Crystal record: Y2ScTe2 (P4/mbm)

The starting structure is a calculated one from the Alexandria database (agm003015975).

How was it computed?
We optimised the atoms and lattice with plane-wave r2SCAN in our DFT code, keeping the symmetry. We then ran the hybrid HSE06 (our DFT code) on the result. For comparison we relaxed it with PBEsol (our DFT code) and the machine-learned potential MACE-MPA-0.

Computing times, on virtual CPUs of a shared AMD EPYC server
Method | k-points | One run
r2SCAN (our DFT code) | 4×4×8 | 53 s on 1 CPU
r2SCAN (VASP) | 4×4×8 | not given
PBEsol (our DFT code) | 4×4×8 | 34 s on 1 CPU
r2SCAN+SOC (our DFT code) | 4×4×8 | 57 s on 2 CPUs
HSE06 (our DFT code) | 4×4×8 | 43 s on 6 CPUs
HSE12s (our DFT code) | 4×4×8 | 47 s on 6 CPUs
MACE-MPA-0 | n/a | under 1 s on 1 CPU
One run is the wall time to compute the 10-atom cell from scratch, at fixed geometry with those k-points, plus any analysis of its bands, orbitals and charges, which differs between methods.

HSE06 tends to make a metal's bands too wide and its moments too large, so a GGA is often nearer to measurement. The density of states is a broadened average over interpolated bands, and can be 20% or more from the value at the Fermi level itself.

Where are the atoms?
The crystal is tetragonal (P4/mbm). Its primitive cell in extended XYZ format, in Å:
10
Lattice="8.1154 0 0 0 8.1154 0 0 0 4.0361" pbc="T T T"
Sc 0 0 2.018
Sc 4.058 4.058 2.018
Y 1.238 5.296 0
Y 6.877 2.819 0
Y 2.819 1.238 0
Y 5.296 6.877 0
Te 2.834 6.892 2.018
Te 5.281 1.223 2.018
Te 1.223 2.834 2.018
Te 6.892 5.281 2.018

What is known of its stability?
At 0 K, PBEsol finds no imaginary vibration at the zone centre.

What does the calculation predict?
Property | r2SCAN | HSE06 | PBEsol | MACE-MPA-0
Formation energy (eV/atom) | −1.141 | n/a | −1.063 | −1.010
Volume per atom (Å³) | 26.58 | n/a | 25.50 | 26.52
Bulk modulus (GPa) | n/a | n/a | 73 | 66
Density of states at E_F (states/eV per atom) | 0.81 | 0.58 | 0.93 | n/a
Shear modulus (GPa) | n/a | n/a | 35 | 34
Debye temperature from elasticity (K) | n/a | n/a | 268 | 264
Highest phonon at Γ (cm⁻¹) | n/a | n/a | 205 | 185

It has no band gap in r2SCAN, and the states at the Fermi level are mainly Y d and Sc d. It has none in HSE06 or HSE12s either.